Relaxed structures: Sc5As4Se

Films of Sc5As4Se with (010) faces were cut to different thicknesses. Each has the bulk's composition, and bare surfaces. The in-plane lattice was held at the bulk's, and all atoms relaxed.

The (010) surface of Sc5As4Se (Immm), 5.4 Å film, relaxed in r2SCAN:
20
Lattice="19.3654 0 0 0 3.8713 0 0 0 15.7005" pbc="T T F"
Se 0 0 6.286
As 3.89 0 6.323
As 15.475 0 6.323
As 7.766 0 6.399
As 11.6 0 6.399
Sc 2.052 1.936 6.642
Sc 17.314 1.936 6.642
Sc 5.832 1.936 6.656
Sc 9.683 1.936 6.69
Sc 13.533 1.936 6.656
Sc 0 0 9.01
Sc 3.851 0 9.044
Sc 15.515 0 9.044
Sc 7.631 0 9.059
Sc 11.734 0 9.059
As 1.917 1.936 9.302
As 17.449 1.936 9.302
As 5.793 1.936 9.377
Se 9.683 1.936 9.414
As 13.573 1.936 9.377

The (010) surface of Sc5As4Se (Immm), 5.4 Å film, relaxed in PBEsol:
20
Lattice="19.1314 0 0 0 3.8275 0 0 0 15.7005" pbc="T T F"
Se 0 0 6.301
As 3.844 0 6.329
As 15.288 0 6.329
As 7.671 0 6.393
As 11.46 0 6.393
Sc 2.015 1.914 6.661
Sc 5.76 1.914 6.668
Sc 9.566 1.914 6.697
Sc 13.372 1.914 6.668
Sc 17.116 1.914 6.661
Sc 0 0 9.004
Sc 3.806 0 9.032
Sc 7.551 0 9.04
Sc 11.581 0 9.04
Sc 15.325 0 9.032
As 1.895 1.914 9.307
As 17.237 1.914 9.307
As 5.722 1.914 9.372
Se 9.566 1.914 9.399
As 13.409 1.914 9.372

The (010) surface of Sc5As4Se (Immm), 8.1 Å film, relaxed in r2SCAN:
30
Lattice="19.3654 0 0 0 3.8713 0 0 0 18.4009" pbc="T T F"
Se 0 0.001 6.345
As 3.88 0.001 6.352
As 7.76 0.001 6.388
As 11.606 0.001 6.388
As 15.485 0.001 6.352
Sc 2.047 1.936 6.605
Sc 5.837 1.936 6.579
Sc 9.683 1.936 6.558
Sc 13.528 1.936 6.579
Sc 17.318 1.936 6.605
Sc 0 0.001 9.2
Sc 3.874 0.001 9.2
Sc 7.669 0.001 9.2
Sc 11.696 0.001 9.2
Sc 15.491 0.001 9.2
As 1.923 1.936 9.2
As 5.802 1.936 9.2
Se 9.683 1.936 9.2
As 13.563 1.936 9.2
As 17.442 1.936 9.2
Sc 2.047 1.936 11.796
Sc 5.837 1.936 11.822
Sc 9.683 1.936 11.843
Sc 13.528 1.936 11.822
Sc 17.318 1.936 11.796
As 3.88 0.001 12.049
As 7.76 0.001 12.013
As 11.606 0.001 12.013
As 15.485 0.001 12.049
Se 0 0.001 12.056

The (010) surface of Sc5As4Se (Immm), 8.1 Å film, relaxed in PBEsol:
30
Lattice="19.1314 0 0 0 3.8275 0 0 0 18.4009" pbc="T T F"
Se 0 0.001 6.374
As 3.835 0.001 6.38
As 7.665 0.001 6.413
As 11.466 0.001 6.413
As 15.296 0.001 6.38
Sc 2.007 1.914 6.627
Sc 5.763 1.914 6.603
Sc 9.566 1.914 6.59
Sc 13.368 1.914 6.603
Sc 17.124 1.914 6.627
Sc 0 0.001 9.2
Sc 3.827 0.001 9.2
Sc 7.586 0.001 9.2
Sc 11.545 0.001 9.2
Sc 15.304 0.001 9.2
As 1.902 1.914 9.2
As 5.731 1.914 9.2
Se 9.566 1.914 9.2
As 13.4 1.914 9.2
As 17.23 1.914 9.2
Sc 2.007 1.914 11.774
Sc 5.763 1.914 11.798
Sc 9.566 1.914 11.811
Sc 13.368 1.914 11.798
Sc 17.124 1.914 11.774
Se 0 0.001 12.027
As 3.835 0.001 12.021
As 7.665 0.001 11.988
As 11.466 0.001 11.988
As 15.296 0.001 12.021

The (010) surface of Sc5As4Se (Immm), 10.8 Å film, relaxed in r2SCAN:
40
Lattice="19.3654 0 0 0 3.8713 0 0 0 21.1014" pbc="T T F"
Se 0 0.001 6.309
As 3.885 0.001 6.325
As 15.481 0.001 6.325
As 7.763 0.001 6.368
As 11.603 0.001 6.368
Sc 2.058 1.936 6.611
Sc 5.84 1.936 6.59
Sc 9.683 1.936 6.574
Sc 13.525 1.936 6.59
Sc 17.308 1.936 6.611
Sc 0 0.001 9.124
Sc 3.871 0.001 9.159
Sc 7.663 0.001 9.157
Sc 11.703 0.001 9.157
Sc 15.495 0.001 9.159
As 1.922 1.936 9.212
As 5.803 1.936 9.22
Se 9.683 1.936 9.223
As 13.562 1.936 9.22
As 17.444 1.936 9.212
Se 0 0.001 11.878
As 3.879 0.001 11.882
As 7.761 0.001 11.889
As 11.604 0.001 11.889
As 15.486 0.001 11.882
Sc 2.02 1.936 11.944
Sc 5.812 1.936 11.942
Sc 13.553 1.936 11.942
Sc 17.345 1.936 11.944
Sc 9.683 1.936 11.977
Sc 0 0.001 14.527
Sc 3.843 0.001 14.511
Sc 7.625 0.001 14.49
Sc 11.741 0.001 14.49
Sc 15.523 0.001 14.511
As 1.92 1.936 14.733
As 17.445 1.936 14.733
As 5.798 1.936 14.777
Se 9.683 1.936 14.792
As 13.567 1.936 14.777

The (010) surface of Sc5As4Se (Immm), 10.8 Å film, relaxed in PBEsol:
40
Lattice="19.1314 0 0 0 3.8275 0 0 0 21.1014" pbc="T T F"
Se 0 0.001 6.354
As 3.838 0.001 6.365
As 7.667 0.001 6.4
As 11.464 0.001 6.4
As 15.294 0.001 6.365
Sc 5.766 1.915 6.631
Sc 9.566 1.915 6.618
Sc 13.366 1.915 6.631
Sc 2.017 1.914 6.656
Sc 17.114 1.914 6.656
Sc 0 0.001 9.148
Sc 3.825 0.001 9.172
Sc 7.582 0.001 9.167
Sc 11.55 0.001 9.167
Sc 15.306 0.001 9.172
As 1.901 1.914 9.238
As 5.734 1.914 9.24
Se 9.566 1.914 9.238
As 13.398 1.914 9.24
As 17.23 1.914 9.238
Se 0 0.001 11.863
As 3.832 0.001 11.862
As 7.664 0.001 11.863
As 11.467 0.001 11.863
As 15.299 0.001 11.862
Sc 1.984 1.914 11.934
Sc 5.741 1.914 11.929
Sc 13.391 1.914 11.929
Sc 17.148 1.914 11.934
Sc 9.566 1.914 11.953
Sc 7.549 0.001 14.446
Sc 11.583 0.001 14.446
Sc 0 0.001 14.483
Sc 3.8 0.001 14.47
Sc 15.331 0.001 14.47
As 1.899 1.914 14.701
As 5.728 1.914 14.736
Se 9.566 1.914 14.747
As 13.403 1.914 14.736
As 17.233 1.914 14.701
